Relaxed structures: Li2CaAsP

The P and As atoms of Li2CaAsP were arranged in different patterns on the sites that they share. All patterns used one cell of 15 atoms with 6 of these sites, and the atoms and the lattice relaxed.

Li2CaAsP (Fmm2), I4mm order, relaxed in r2SCAN (VASP):
{"group": "Fmm2", "cell": {"a": 5.826, "b": 5.83, "c": 10.615}, "sites": [["As", "4a", 0, 0, 0.6105], ["Ca", "4a", 0, 0, 0.9979], ["Li", "8b", 0.25, 0.25, 0.2525], ["P", "4a", 0, 0, 0.3866]]}

Li2CaAsP (started in Fmm2), I4mm order, relaxed in PBEsol (GPAW) (doubtful: it relaxed to a cell whose proportions differ from the given one's by over 8%):
{"group": "I4mm", "cell": {"a": 4.096, "c": 10.659}, "sites": [["As", "2a", 0, 0, 0.39], ["Ca", "2a", 0, 0, 0.0025], ["Li", "4b", 0, 0.5, 0.2473], ["P", "2a", 0, 0, 0.613]]}

Li2CaAsP (Fmm2), Fmm2 order, relaxed in PBEsol (GPAW) (doubtful: it relaxed to a cell whose proportions differ from the given one's by over 8%):
{"group": "Fmm2", "cell": {"a": 5.796, "b": 17.379, "c": 10.651}, "sites": [["As", "4a", 0, 0, 0.0575], ["As", "8c", 0, 0.1658, 0.7804], ["Ca", "4a", 0, 0, 0.672], ["Ca", "8c", 0, 0.1668, 0.1668], ["Li", "8b", 0.25, 0.25, 0.4228], ["Li", "16e", 0.2397, 0.0834, 0.419], ["P", "4a", 0, 0, 0.2807], ["P", "8c", 0, 0.1677, 0.5572]]}

Li2CaAsP (Cm), relaxed in PBEsol (GPAW) (doubtful: it relaxed to a cell whose proportions differ from the given one's by over 8%):
{"group": "Cm", "cell": {"a": 10.644, "b": 5.787, "c": 10.191, "beta": 121.34}, "sites": [["As", "2a", 0.0459, 0, 0.3297], ["As", "2a", 0.2206, 0.5, 0.6682], ["As", "2a", 0.2807, 0, 0.3338], ["Ca", "2a", 0.1624, 0.5, 0.33], ["Ca", "2a", 0.3357, 0, 0.6717], ["Ca", "2a", 0.4963, 0.5, 0.9978], ["Li", "4b", 0.1648, 0.2461, 0.8377], ["Li", "4b", 0.3262, 0.249, 0.1573], ["Li", "4b", 0.4982, 0.2562, 0.5051], ["P", "2a", 0.1033, 0.5, 0.9986], ["P", "2a", 0.3904, 0, 0.9982], ["P", "2a", 0.4456, 0.5, 0.6717]]}
